Triclinic Ag4Al4S5O3 from first principles

This crystal was modelled from AgAlO2 (Pna21) by replacing 62.5% of the O by S in an ordered pattern.

HSE06: hybrid DFT (our DFT code), gave the structure
G0W0@r2SCAN: many-body GW (VASP), at the HSE06 geometry
r2SCAN: meta-GGA DFT (our DFT code), relaxed for itself

Computing times, on virtual CPUs of a shared AMD EPYC server
Method | k-points | One run
HSE06 (our DFT code) | 3×3×3 | 2.2 min on 2 CPUs
r2SCAN (our DFT code) | 5×4×5 | 3.3 min on 1 CPU
mBJ (VASP) | 5×4×5 | not given
TASK (VASP) | 5×4×5 | not given
DD-RSH-CAM (VASP) | 3×2×3 | not given
G0W0@r2SCAN (VASP) | 2×2×2 | not given
evGW0@PBEsol (VASP) | 2×2×2 | not given
One run is the wall time to compute the 16-atom cell from scratch, at fixed geometry with those k-points, plus any analysis of its bands, orbitals and charges, which differs between methods. One run of DD-RSH-CAM (VASP) leaves out the run for its permittivity. Semilocal runs correct the energies, forces and stresses of HSE06 (our DFT code) for a coarse k-mesh, and a single run's time leaves them out.

The G0W0@r2SCAN gap is rough, as its basis and k-mesh aren't fully converged. The formation energy's elemental references include the S8 molecule. The HSE06 k-mesh is coarse, which can put its gap about 0.05 eV off.

The crystal is triclinic (P1). Its primitive cell in extended XYZ format, in Å:
16
Lattice="6.6055 0.0082 -0.018 0.0078 7.7234 -0.1284 -0.0184 -0.1029 5.769" pbc="T T T"
S 0.377 4.633 2.036
S 0.81 1.025 2.457
S 5.793 6.563 5.159
S 2.57 4.933 5.116
S 4.114 2.534 2.445
O 6.402 3.19 4.785
O 3.085 0.403 4.785
O 3.495 7.174 1.737
Al 0.347 4.629 5.582
Al 6.252 2.833 3.097
Al 2.984 0.635 3.054
Al 3.62 6.974 0.001
Ag 0.524 1.007 5.699
Ag 5.8 6.766 2.634
Ag 2.888 4.806 2.556
Ag 3.678 2.814 -0.051

Band gap (eV): HSE06 gives 1.96, G0W0@r2SCAN gives 2.18, r2SCAN gives 1.21
Formation energy (eV/atom): HSE06 gives −1.291, r2SCAN gives −1.346
Volume per atom (Å³): HSE06 gives 18.39, r2SCAN gives 18.04
Harmonic-mean electron mass (m_e): r2SCAN gives 0.294

In HSE06 the gap is indirect. The self-consistent evGW0@PBEsol in the program VASP gives a band gap of 2.02 eV. The hybrid DD-RSH-CAM in the program VASP disagrees on the band gap, giving 2.80 eV.

At 0 K, HSE06 finds no imaginary vibration at the zone centre. Its HSE06 energy of mixing from AgAlO2 and AgAlS2 in the Pna21 structure is +19 meV/atom.